Relaxed structures: In3Ga5As7Sb

In In3Ga5As7Sb, one In atom in 6 (next to 4 As) was replaced by Si or Er. All runs used one cell of 32 atoms, in which the atoms and the lattice relaxed.

In3Ga5As7Sb (P1), relaxed in r2SCAN (our DFT code):
32
Lattice="0.0006 -8.2992 0.0001 9.0537 -2.0754 -0.0106 0.4637 2.0746 10.8852" pbc="T T T"
Ga 8.961 -6.223 0.157
Ga 8.96 -2.074 0.157
As 4.326 -6.224 1.176
As 4.326 -2.075 1.176
Ga 5.704 -8.299 1.425
Ga 5.704 -4.15 1.425
As 0.991 -4.15 2.399
As 0.99 -0.001 2.399
Ga 2.377 -6.225 2.718
Ga 2.377 -2.075 2.718
As 6.759 -8.301 3.661
As 6.759 -4.152 3.661
Ga 8.127 -6.226 3.986
Ga 8.127 -2.077 3.986
As 3.463 -6.227 4.926
As 3.462 -2.077 4.926
Ga 4.818 -8.301 5.18
Ga 4.818 -4.152 5.18
As 9.068 -6.227 6.265
As 9.068 -2.077 6.265
In 1.527 -6.226 6.726
In 1.527 -2.076 6.726
Sb 5.569 -4.149 7.697
Sb 5.569 0.001 7.697
In 7.308 -6.223 8.206
In 7.308 -2.074 8.206
As 2.106 -6.223 9.318
As 2.105 -2.073 9.318
In 3.641 -4.148 9.699
In 3.641 0.002 9.699
As 8.076 -6.224 10.731
As 8.076 -2.074 10.731

In3Ga5As7Sb (P1), relaxed in PBEsol (our DFT code):
32
Lattice="0.001 -8.2779 -0.0004 9.0251 -2.0706 -0.0116 0.461 2.0699 10.8521" pbc="T T T"
Ga 8.929 -6.207 0.155
Ga 8.928 -2.068 0.156
As 4.311 -6.208 1.173
As 4.31 -2.069 1.174
Ga 5.682 -8.278 1.418
Ga 5.682 -4.139 1.418
As 0.988 -4.14 2.39
As 0.988 -0.001 2.391
Ga 2.365 -6.209 2.71
Ga 2.365 -2.07 2.71
As 6.742 -8.281 3.646
As 6.741 -4.142 3.646
Ga 8.102 -6.211 3.972
Ga 8.102 -2.072 3.972
As 3.453 -6.212 4.913
As 3.452 -2.073 4.914
Ga 4.805 -8.281 5.161
Ga 4.804 -4.142 5.161
As 9.042 -6.212 6.247
As 9.041 -2.073 6.248
In 1.526 -6.21 6.708
In 1.525 -2.071 6.708
Sb 5.55 -4.137 7.673
Sb 5.549 0.002 7.673
In 7.284 -6.206 8.179
In 7.284 -2.067 8.179
As 2.099 -6.206 9.288
As 2.099 -2.067 9.288
In 3.63 -4.136 9.67
In 3.63 0.003 9.67
As 8.047 -6.206 10.694
As 8.047 -2.067 10.694

In3Ga5As7Sb (P1), relaxed in vdW-DF2 (VASP):
32
Lattice="0.0014 -8.6913 -0.0033 9.4552 -2.1743 -0.0128 0.4831 2.1771 11.3668" pbc="T T T"
Ga 9.372 -6.518 0.149
Ga 9.371 -2.172 0.15
As 4.52 -6.519 1.215
As 4.519 -2.173 1.216
Ga 5.968 -8.692 1.477
Ga 5.968 -4.346 1.479
As 1.032 -4.345 2.502
As 1.031 0 2.503
Ga 2.489 -6.518 2.837
Ga 2.488 -2.172 2.839
As 7.049 -8.692 3.824
As 7.049 -4.346 3.826
Ga 8.487 -6.518 4.165
Ga 8.486 -2.172 4.167
As 3.605 -6.52 5.152
As 3.605 -2.174 5.154
Ga 5.026 -8.692 5.42
Ga 5.025 -4.347 5.422
As 9.466 -6.521 6.555
As 9.465 -2.175 6.556
In 1.574 -6.519 7.019
In 1.574 -2.173 7.02
Sb 5.825 -4.342 8.043
Sb 5.824 0.003 8.045
In 7.606 -6.514 8.56
In 7.606 -2.169 8.561
As 2.224 -6.512 9.72
As 2.223 -2.167 9.721
In 3.807 -4.339 10.12
In 3.807 0.006 10.121
As 8.443 -6.514 11.185
As 8.443 -2.168 11.187

In3Ga5As7Sb (P1), relaxed in r2SCAN+D3(BJ)-ATM (our DFT code):
32
Lattice="0.0004 -8.2669 0.0002 9.0117 -2.0672 -0.0123 0.4594 2.0664 10.8414" pbc="T T T"
Ga 8.915 -6.199 0.157
Ga 8.915 -2.065 0.157
As 4.305 -6.2 1.172
As 4.305 -2.067 1.172
Ga 5.675 -8.267 1.419
Ga 5.675 -4.134 1.419
As 0.986 -4.134 2.389
As 0.986 -0.001 2.389
Ga 2.364 -6.201 2.706
Ga 2.363 -2.067 2.706
As 6.73 -8.269 3.644
As 6.729 -4.136 3.644
Ga 8.089 -6.202 3.968
Ga 8.089 -2.069 3.968
As 3.448 -6.203 4.904
As 3.448 -2.07 4.904
Ga 4.797 -8.269 5.157
Ga 4.797 -4.136 5.157
As 9.027 -6.203 6.237
As 9.026 -2.07 6.237
In 1.522 -6.202 6.699
In 1.522 -2.069 6.698
Sb 5.541 -4.132 7.664
Sb 5.541 0.002 7.664
In 7.273 -6.198 8.171
In 7.273 -2.064 8.171
As 2.09 -6.199 9.281
As 2.09 -2.065 9.281
In 3.621 -4.132 9.66
In 3.621 0.002 9.66
As 8.034 -6.199 10.688
As 8.034 -2.066 10.688

In3Ga5As7Sb (P1), relaxed in HSE06 (our DFT code):
32
Lattice="-0.0001 -8.3287 -0.0002 9.043 -2.082 -0.0125 0.4612 2.0824 10.8706" pbc="T T T"
Ga 8.948 -6.246 0.145
Ga 8.948 -2.082 0.145
As 4.32 -6.246 1.166
As 4.32 -2.082 1.166
Ga 5.698 -8.329 1.417
Ga 5.699 -4.164 1.417
As 0.989 -4.164 2.394
As 0.989 0 2.394
Ga 2.374 -6.246 2.715
Ga 2.374 -2.082 2.715
As 6.749 -8.329 3.659
As 6.749 -4.164 3.659
Ga 8.118 -6.247 3.987
Ga 8.118 -2.082 3.987
As 3.456 -6.246 4.927
As 3.456 -2.082 4.927
Ga 4.808 -8.329 5.188
Ga 4.808 -4.164 5.188
As 9.059 -6.247 6.267
As 9.059 -2.082 6.267
In 1.514 -6.247 6.715
In 1.514 -2.083 6.715
Sb 5.576 -4.164 7.694
Sb 5.576 0.001 7.694
In 7.272 -6.246 8.186
In 7.273 -2.082 8.186
As 2.114 -6.246 9.3
As 2.114 -2.082 9.3
In 3.636 -4.164 9.672
In 3.636 0 9.672
As 8.066 -6.246 10.705
As 8.066 -2.082 10.705

Si substituting for In (next to 4 As) in In3Ga5As7Sb (P1), 1 in 6, relaxed in r2SCAN (our DFT code):
32
Lattice="-0.0002 -8.3095 0.0013 8.9952 -2.0772 0.0106 0.4858 2.0756 10.8224" pbc="T T T"
Ga 8.89 -2.069 0.101
Ga 8.89 -6.239 0.185
As 4.281 -6.24 1.209
As 4.286 -2.068 1.156
Ga 5.647 -8.312 1.442
Ga 5.661 -4.151 1.453
As 0.981 -0.003 2.335
As 0.98 -4.152 2.389
Ga 2.312 -6.233 2.735
Ga 2.352 -2.076 2.695
As 6.674 -8.294 3.679
As 6.722 -4.171 3.712
Ga 8.088 -6.269 3.997
Ga 8.074 -2.041 3.972
As 3.444 -2.085 4.893
As 3.3 -6.23 5.029
Ga 4.734 -8.309 5.209
Ga 4.757 -4.159 5.215
As 9.147 -6.369 6.274
As 9.159 -1.947 6.254
Si 1.489 -6.232 6.667
In 1.57 -2.085 6.719
Sb 5.676 -4.148 7.659
Sb 5.565 -0.008 7.673
In 7.315 -6.283 8.181
In 7.336 -2.026 8.175
As 2.086 -6.215 9.037
As 2.131 -2.098 9.286
In 3.688 -4.167 9.611
In 3.61 0.012 9.615
As 8.043 -6.228 10.699
As 8.058 -2.082 10.697

Si substituting for In (next to 4 As) in In3Ga5As7Sb (P1), 1 in 6, relaxed in PBEsol (our DFT code):
32
Lattice="0.0002 -8.2891 0.0009 8.9683 -2.0725 0.0094 0.483 2.071 10.7912" pbc="T T T"
Ga 8.862 -2.063 0.097
Ga 8.859 -6.224 0.183
As 4.267 -6.223 1.208
As 4.27 -2.062 1.153
Ga 5.625 -8.291 1.436
Ga 5.639 -4.139 1.446
As 0.977 -0.003 2.326
As 0.978 -4.141 2.381
Ga 2.301 -6.218 2.73
Ga 2.339 -2.07 2.689
As 6.656 -8.274 3.666
As 6.704 -4.161 3.698
Ga 8.063 -6.253 3.984
Ga 8.048 -2.037 3.958
As 3.435 -2.081 4.88
As 3.294 -6.215 5.015
Ga 4.721 -8.287 5.192
Ga 4.743 -4.151 5.198
As 9.132 -1.949 6.232
As 9.12 -6.35 6.255
Si 1.488 -6.217 6.65
In 1.569 -2.08 6.703
Sb 5.664 -4.138 7.637
Sb 5.543 -0.009 7.652
In 7.317 -2.017 8.147
In 7.295 -6.272 8.155
As 2.08 -6.196 9.013
As 2.124 -2.096 9.261
In 3.682 -4.157 9.582
In 3.594 0.014 9.589
As 8.014 -6.213 10.665
As 8.031 -2.076 10.662

Si substituting for In (next to 4 As) in In3Ga5As7Sb (P1), 1 in 6, relaxed in vdW-DF2 (VASP):
32
Lattice="0.001 -8.6922 -0.0025 9.4044 -2.1741 0.0105 0.5081 2.1762 11.3027" pbc="T T T"
Ga 9.295 -2.164 0.098
Ga 9.31 -6.526 0.183
As 4.471 -6.531 1.246
As 4.478 -2.162 1.191
Ga 5.907 -8.694 1.495
Ga 5.924 -4.347 1.508
As 1.022 -0.005 2.439
As 1.023 -4.341 2.493
Ga 2.469 -2.169 2.814
Ga 2.418 -6.523 2.854
As 6.964 -8.672 3.837
As 7.019 -4.366 3.88
Ga 8.456 -6.562 4.177
Ga 8.435 -2.129 4.156
As 3.595 -2.179 5.119
As 3.438 -6.517 5.262
Ga 4.951 -8.693 5.457
Ga 4.973 -4.347 5.462
As 9.564 -6.666 6.568
As 9.573 -2.028 6.552
Si 1.549 -6.515 6.962
In 1.637 -2.176 7.016
Sb 5.946 -4.34 8.005
Sb 5.835 -0.006 8.023
In 7.63 -6.569 8.537
In 7.646 -2.121 8.532
As 2.206 -6.498 9.426
As 2.251 -2.185 9.69
In 3.856 -4.348 10.022
In 3.782 0.016 10.025
As 8.413 -6.507 11.156
As 8.429 -2.177 11.153

Si substituting for In (next to 4 As) in In3Ga5As7Sb (P1), 1 in 6, relaxed in r2SCAN+D3(BJ)-ATM (our DFT code):
32
Lattice="-0.0006 -8.2759 0.0015 8.956 -2.0683 0.0093 0.4823 2.0671 10.7804" pbc="T T T"
Ga 8.851 -2.059 0.1
Ga 8.848 -6.213 0.185
As 4.262 -6.213 1.206
As 4.266 -2.059 1.152
Ga 5.619 -8.278 1.437
Ga 5.633 -4.133 1.448
As 0.977 -0.002 2.325
As 0.976 -4.135 2.38
Ga 2.301 -6.207 2.725
Ga 2.338 -2.067 2.685
As 6.646 -8.26 3.664
As 6.694 -4.154 3.697
Ga 8.052 -6.242 3.98
Ga 8.039 -2.033 3.954
As 3.43 -2.076 4.872
As 3.286 -6.204 5.009
Ga 4.713 -8.274 5.186
Ga 4.735 -4.143 5.192
As 9.107 -6.343 6.247
As 9.12 -1.94 6.225
Si 1.484 -6.208 6.642
In 1.564 -2.077 6.692
Sb 5.651 -4.13 7.627
Sb 5.537 -0.008 7.641
In 7.284 -6.257 8.148
In 7.307 -2.016 8.142
As 2.072 -6.19 9.003
As 2.117 -2.093 9.251
In 3.673 -4.153 9.574
In 3.591 0.011 9.579
As 8.004 -6.203 10.659
As 8.02 -2.072 10.657

Si substituting for In (next to 4 As) in In3Ga5As7Sb (P1), 1 in 6, relaxed in HSE06 (our DFT code):
32
Lattice="0.0068 -8.3043 0.0023 9.0219 -2.0834 -0.0006 0.4716 2.0727 10.8453" pbc="T T T"
Ga 8.937 -2.078 0.098
Ga 8.929 -6.242 0.16
As 4.291 -6.24 1.195
As 4.294 -2.075 1.155
Ga 5.667 -8.309 1.43
Ga 5.684 -4.156 1.44
As 0.977 -4.153 2.395
As 0.972 -0.005 2.356
Ga 2.325 -6.234 2.728
Ga 2.355 -2.076 2.7
As 6.691 -8.297 3.681
As 6.729 -4.175 3.713
Ga 8.104 -6.266 3.999
Ga 8.089 -2.051 3.982
As 3.438 -2.088 4.914
As 3.305 -6.229 5.029
Ga 4.748 -8.304 5.217
Ga 4.768 -4.163 5.223
As 9.165 -6.372 6.281
As 9.172 -1.947 6.267
Si 1.501 -6.226 6.672
In 1.555 -2.077 6.734
Sb 5.689 -4.155 7.673
Sb 5.57 -0.019 7.689
In 7.328 -6.288 8.185
In 7.348 -2.033 8.183
As 2.086 -6.211 9.066
As 2.144 -2.098 9.298
In 3.695 -4.175 9.619
In 3.612 0.021 9.632
As 8.06 -6.241 10.707
As 8.071 -2.087 10.705
